Relaxed structures: AuCu5Ga2

In AuCu5Ga2, one Cu atom in 20 (next to 8 Cu and 4 Ga) was replaced by Li, Fe or Ni. All runs used one cell of 32 atoms, in which the atoms and the lattice relaxed.

AuCu5Ga2 (I4/mmm), relaxed in r2SCAN:
{"group": "I4/mmm", "cell": {"a": 5.305, "c": 7.429}, "sites": [["Au", "2a", 0, 0, 0], ["Cu", "2b", 0, 0, 0.5], ["Cu", "8f", 0.25, 0.25, 0.25], ["Ga", "4c", 0, 0.5, 0]]}

AuCu5Ga2 (I4/mmm), relaxed in PBEsol:
{"group": "I4/mmm", "cell": {"a": 5.283, "c": 7.393}, "sites": [["Au", "2a", 0, 0, 0], ["Cu", "2b", 0, 0, 0.5], ["Cu", "8f", 0.25, 0.25, 0.25], ["Ga", "4c", 0, 0.5, 0]]}

AuCu5Ga2 (I4/mmm), relaxed in HSE06:
{"group": "I4/mmm", "cell": {"a": 5.353, "c": 7.515}, "sites": [["Au", "2a", 0, 0, 0], ["Cu", "2b", 0, 0, 0.5], ["Cu", "8f", 0.25, 0.25, 0.25], ["Ga", "4c", 0, 0.5, 0]]}

AuCu5Ga2 (I4/mmm), relaxed in HSE12:
{"group": "I4/mmm", "cell": {"a": 5.348, "c": 7.523}, "sites": [["Au", "2a", 0, 0, 0], ["Cu", "2b", 0, 0, 0.5], ["Cu", "8f", 0.25, 0.25, 0.25], ["Ga", "4c", 0, 0.5, 0]]}

Li substituting for Cu (next to 8 Cu and 4 Ga) in AuCu5Ga2 (I4/mmm), 1 in 20, relaxed in r2SCAN:
{"group": "I4/mmm", "cell": {"a": 7.525, "c": 14.849}, "sites": [["Au", "4c", 0, 0.5, 0], ["Au", "4e", 0, 0, 0.2433], ["Cu", "2b", 0, 0, 0.5], ["Cu", "4d", 0, 0.5, 0.25], ["Cu", "16n", 0, 0.2468, 0.3726], ["Cu", "16n", 0, 0.2557, 0.1241], ["Ga", "8f", 0.25, 0.25, 0.25], ["Ga", "8h", 0.2428, 0.2428, 0.5], ["Li", "2a", 0, 0, 0]]}

Li substituting for Cu (next to 8 Cu and 4 Ga) in AuCu5Ga2 (I4/mmm), 1 in 20, relaxed in PBEsol:
{"group": "I4/mmm", "cell": {"a": 7.492, "c": 14.776}, "sites": [["Au", "4c", 0, 0.5, 0], ["Au", "4e", 0, 0, 0.2438], ["Cu", "2b", 0, 0, 0.5], ["Cu", "4d", 0, 0.5, 0.25], ["Cu", "16n", 0, 0.2471, 0.3728], ["Cu", "16n", 0, 0.2552, 0.1242], ["Ga", "8f", 0.25, 0.25, 0.25], ["Ga", "8h", 0.2434, 0.2434, 0.5], ["Li", "2a", 0, 0, 0]]}

Fe substituting for Cu (next to 8 Cu and 4 Ga) in AuCu5Ga2 (I4/mmm), 1 in 20, spin-polarized, relaxed in r2SCAN:
{"group": "I4/mmm", "cell": {"a": 7.522, "c": 14.809}, "sites": [["Au", "4c", 0, 0.5, 0], ["Au", "4e", 0, 0, 0.2493], ["Cu", "2b", 0, 0, 0.5], ["Cu", "4d", 0, 0.5, 0.25], ["Cu", "16n", 0, 0.2498, 0.3746], ["Cu", "16n", 0, 0.251, 0.1252], ["Fe", "2a", 0, 0, 0], ["Ga", "8f", 0.25, 0.25, 0.25], ["Ga", "8h", 0.2495, 0.2495, 0]]}

Fe substituting for Cu (next to 8 Cu and 4 Ga) in AuCu5Ga2 (I4/mmm), 1 in 20, spin-polarized, relaxed in PBEsol:
{"group": "I4/mmm", "cell": {"a": 7.482, "c": 14.734}, "sites": [["Au", "4c", 0, 0.5, 0], ["Au", "4e", 0, 0, 0.2504], ["Cu", "2b", 0, 0, 0.5], ["Cu", "4d", 0, 0.5, 0.25], ["Cu", "16n", 0, 0.2497, 0.1253], ["Cu", "16n", 0, 0.2503, 0.3751], ["Fe", "2a", 0, 0, 0], ["Ga", "8f", 0.25, 0.25, 0.25], ["Ga", "8h", 0.2467, 0.2467, 0]]}

Ni substituting for Cu (next to 8 Cu and 4 Ga) in AuCu5Ga2 (I4/mmm), 1 in 20, relaxed in r2SCAN:
{"group": "I4/mmm", "cell": {"a": 7.471, "c": 14.931}, "sites": [["Au", "4c", 0, 0.5, 0], ["Au", "4e", 0, 0, 0.2539], ["Cu", "2b", 0, 0, 0.5], ["Cu", "4d", 0, 0.5, 0.25], ["Cu", "16n", 0, 0.2473, 0.1263], ["Cu", "16n", 0, 0.2514, 0.3766], ["Ga", "8f", 0.25, 0.25, 0.25], ["Ga", "8h", 0.2418, 0.2418, 0], ["Ni", "2a", 0, 0, 0]]}

Ni substituting for Cu (next to 8 Cu and 4 Ga) in AuCu5Ga2 (I4/mmm), 1 in 20, relaxed in PBEsol:
{"group": "I4/mmm", "cell": {"a": 7.448, "c": 14.828}, "sites": [["Au", "4c", 0, 0.5, 0], ["Au", "4e", 0, 0, 0.2534], ["Cu", "2b", 0, 0, 0.5], ["Cu", "4d", 0, 0.5, 0.25], ["Cu", "16n", 0, 0.2476, 0.1261], ["Cu", "16n", 0, 0.2512, 0.3764], ["Ga", "8f", 0.25, 0.25, 0.25], ["Ga", "8h", 0.2425, 0.2425, 0], ["Ni", "2a", 0, 0, 0]]}

Ni substituting for Cu (next to 8 Cu and 4 Ga) in AuCu5Ga2 (I4/mmm), 1 in 20, relaxed in HSE06:
{"group": "I4/mmm", "cell": {"a": 7.507, "c": 15.231}, "sites": [["Au", "4c", 0, 0.5, 0], ["Au", "4e", 0, 0, 0.2552], ["Cu", "2b", 0, 0, 0.5], ["Cu", "4d", 0, 0.5, 0.25], ["Cu", "16n", 0, 0.2468, 0.1269], ["Cu", "16n", 0, 0.2519, 0.3772], ["Ga", "8f", 0.25, 0.25, 0.25], ["Ga", "8h", 0.2381, 0.2381, 0], ["Ni", "2a", 0, 0, 0]]}

Ni substituting for Cu (next to 8 Cu and 4 Ga) in AuCu5Ga2 (I4/mmm), 1 in 20, relaxed in HSE12:
{"group": "I4/mmm", "cell": {"a": 7.502, "c": 15.237}, "sites": [["Au", "4c", 0, 0.5, 0], ["Au", "4e", 0, 0, 0.2555], ["Cu", "2b", 0, 0, 0.5], ["Cu", "4d", 0, 0.5, 0.25], ["Cu", "16n", 0, 0.2467, 0.1271], ["Cu", "16n", 0, 0.2519, 0.3773], ["Ga", "8f", 0.25, 0.25, 0.25], ["Ga", "8h", 0.2372, 0.2372, 0], ["Ni", "2a", 0, 0, 0]]}
